Relaxed structures: AuIn2

In AuIn2, every Au atom was replaced by Rh, Pd or Ag. Each began in the structure of AuIn2, and the atoms and the lattice relaxed within its symmetry.

AuIn2 (Fm-3m), relaxed in rSCAN (GPAW):
{"group": "Fm-3m", "cell": {"a": 6.57}, "sites": [["Au", "4a", 0, 0, 0], ["In", "8c", 0.25, 0.25, 0.25]]}

RhIn2 (Fm-3m), relaxed in HISS (our DFT code):
{"group": "Fm-3m", "cell": {"a": 6.292}, "sites": [["In", "8c", 0.25, 0.25, 0.25], ["Rh", "4a", 0, 0, 0]]}

PdIn2 (Fm-3m), relaxed in BEEF-vdW (VASP):
{"group": "Fm-3m", "cell": {"a": 6.55}, "sites": [["In", "8c", 0.25, 0.25, 0.25], ["Pd", "4a", 0, 0, 0]]}

PdIn2 (Fm-3m), relaxed in rSCAN (GPAW):
{"group": "Fm-3m", "cell": {"a": 6.39}, "sites": [["In", "8c", 0.25, 0.25, 0.25], ["Pd", "4a", 0, 0, 0]]}

PdIn2 (Fm-3m), relaxed in HISS (our DFT code):
{"group": "Fm-3m", "cell": {"a": 6.379}, "sites": [["In", "8c", 0.25, 0.25, 0.25], ["Pd", "4a", 0, 0, 0]]}

AgIn2 (Fm-3m), relaxed in rSCAN (GPAW):
{"group": "Fm-3m", "cell": {"a": 6.608}, "sites": [["Ag", "4a", 0, 0, 0], ["In", "8c", 0.25, 0.25, 0.25]]}

AgIn2 (Fm-3m), relaxed in HISS (our DFT code):
{"group": "Fm-3m", "cell": {"a": 6.633}, "sites": [["Ag", "4a", 0, 0, 0], ["In", "8c", 0.25, 0.25, 0.25]]}

RhIn2 (Fm-3m), held on the lattice of AuIn2, relaxed in r2SCAN (our DFT code):
{"group": "Fm-3m", "cell": {"a": 6.566}, "sites": [["In", "8c", 0.25, 0.25, 0.25], ["Rh", "4a", 0, 0, 0]]}

RhIn2 (Fm-3m), held on the lattice of AuIn2, relaxed in PBEsol (our DFT code):
{"group": "Fm-3m", "cell": {"a": 6.534}, "sites": [["In", "8c", 0.25, 0.25, 0.25], ["Rh", "4a", 0, 0, 0]]}

RhIn2 (Fm-3m), held on the lattice of AuIn2, relaxed in BEEF-vdW (VASP):
{"group": "Fm-3m", "cell": {"a": 6.812}, "sites": [["In", "8c", 0.25, 0.25, 0.25], ["Rh", "4a", 0, 0, 0]]}

RhIn2 (Fm-3m), held on the lattice of AuIn2, relaxed in LDA (GPAW):
{"group": "Fm-3m", "cell": {"a": 6.452}, "sites": [["In", "8c", 0.25, 0.25, 0.25], ["Rh", "4a", 0, 0, 0]]}

RhIn2 (Fm-3m), held on the lattice of AuIn2, relaxed in rSCAN (GPAW):
{"group": "Fm-3m", "cell": {"a": 6.57}, "sites": [["In", "8c", 0.25, 0.25, 0.25], ["Rh", "4a", 0, 0, 0]]}

RhIn2 (Fm-3m), held on the lattice of AuIn2, relaxed in HISS (our DFT code):
{"group": "Fm-3m", "cell": {"a": 6.55}, "sites": [["In", "8c", 0.25, 0.25, 0.25], ["Rh", "4a", 0, 0, 0]]}

RhIn2 (Fm-3m), held on the lattice of AuIn2, relaxed in HSE06 (our DFT code):
{"group": "Fm-3m", "cell": {"a": 6.588}, "sites": [["In", "8c", 0.25, 0.25, 0.25], ["Rh", "4a", 0, 0, 0]]}
